Tetragonal Hf2TiNbN from first principles

Hf2TiNbN was modelled from Hf2TiTaN (P4/mmm) by replacing Ta by Nb.

Structure relaxed by PBEsol in our DFT code. Relaxed separately: the hybrid HSE06 (our DFT code).

Computing times, on virtual CPUs of a shared AMD EPYC server
Method | k-points | One run
PBEsol (our DFT code) | 9×9×10 | 41 s on 1 CPU
r2SCAN (our DFT code) | 9×9×10 | 40 s on 1 CPU
MS-PBEl (VASP) | 9×9×10 | not given
HSE06 (our DFT code) | 7×7×8 | 58 s on 4 CPUs
PBEsol+DMFT (w2dynamics) | 12×10×10 | not given
One run is the wall time to compute the 5-atom cell from scratch, at fixed geometry with those k-points, plus any analysis of its bands, orbitals and charges, which differs between methods. DMFT's k-points and times are for primitive cells, which can have fewer atoms, and one run covers its bands and all the iterations of its loop.

The plasma energy is the unscreened one, from the bands' slopes on the Fermi surface, which was sampled on a fine grid of its own, and not on the k-mesh. It is not the plasmon's energy, which is shifted by transitions between bands. Among metals that have been measured, Drude fits to optical data mostly come within 10% of such values for simple and noble metals. They are up to about 40% lower for transition metals and their compounds, and lower still for strongly correlated ones. The mean over directions is a root mean square. Spin-orbit coupling can matter with Hf: in tests on metals with 5d elements, it lowered the plasma energy by 5% typically and 17% at most. The product ρλ of resistivity and mean free path follows from the Fermi surface alone, which was sampled on a fine grid of its own, and not on the k-mesh. It assumes one mean free path λ for all electrons, and gives neither ρ nor λ by itself. The smaller it is, the less resistivity a thin film's or wire's surfaces add. As a guide to real films it is rough: among metals that have been measured, fits to resistivity against thickness match it for some, and are larger for most, at times tenfold. The mean over directions is a harmonic one. Spin-orbit coupling can matter with Hf: in tests on W and Pt, it raised ρλ by 10 to 25%. HSE06 tends to make a metal's bands too wide and its moments too large, so a GGA is often nearer to measurement.

The crystal is tetragonal (P4/mmm). Its primitive cell in POSCAR format:
Hf2TiNbN
1.0
4.4601 0 0
0 4.4601 0
0 0 4.047
N Ti Hf Nb
1 1 2 1
Direct
0 0 0.5
0 0 0
0 0.5 0.5
0.5 0 0.5
0.5 0.5 0

At 0 K, r2SCAN in our DFT code finds no imaginary vibration at the zone centre, though the machine-learned potential SevenNet-0 finds a vibration that is very soft or unstable.

Formation energy (eV/atom): PBEsol gives −0.772, HSE06 gives −0.755
Volume per atom (Å³): PBEsol gives 16.10, HSE06 gives 16.49
Drude plasma energy (mean over directions), in eV: PBEsol gives 4.46
Resistivity times mean free path, ρλ (mean over directions), in 10⁻¹⁶ Ω m²: PBEsol gives 11.2

It has no band gap in PBEsol, and the states at the Fermi level are mainly Hf d, Nb d and Ti d. It has none in HSE06 either. Dynamical mean-field theory (PBEsol+DMFT in w2dynamics; U = 3.1 eV and J = 0.48 eV on Nb d; U = 4.6 eV and J = 0.57 eV on Ti d; a static U of 6 eV on N p) describes the paramagnet at 600 K. Such results depend on U and J, and some true Mott insulators stay metals. The paramagnet is a Fermi liquid. It has a mass enhancement of 1.1 and no large unscreened d moment.